Relaxed structures: WMo

The crystal structure of WMo at 6 GPa was changed from CuPt type to Cmmm or CsCl type. The composition was held, and the atoms and the lattice relaxed at 6 GPa within each structure's symmetry.

WMo (Cmmm), at 6 GPa, relaxed in PBEsol (VASP):
{"group": "Cmmm", "cell": {"a": 3.126, "b": 4.413, "c": 4.422}, "sites": [["Mo", "2a", 0, 0, 0], ["W", "2c", 0, 0.5, 0.5]]}

WMo (Pm-3m), at 6 GPa, relaxed in PBEsol (VASP):
{"group": "Pm-3m", "cell": {"a": 3.124}, "sites": [["Mo", "1a", 0, 0, 0], ["W", "1b", 0.5, 0.5, 0.5]]}
